Relaxed structures: NaCl

In NaCl, a fraction x of the Na atoms was replaced by Li. Every composition used one cell of 6 atoms with 3 of these sites, and the atoms and the lattice relaxed.

NaCl (I4/mmm), relaxed in PBE (VASP):
{"group": "I4/mmm", "cell": {"a": 4.026, "c": 5.693}, "sites": [["Cl", "2b", 0, 0, 0.5], ["Na", "2a", 0, 0, 0]]}

LiCl (I4/mmm), relaxed in PBE (VASP):
{"group": "I4/mmm", "cell": {"a": 3.638, "c": 5.144}, "sites": [["Cl", "2b", 0, 0, 0.5], ["Li", "2a", 0, 0, 0]]}
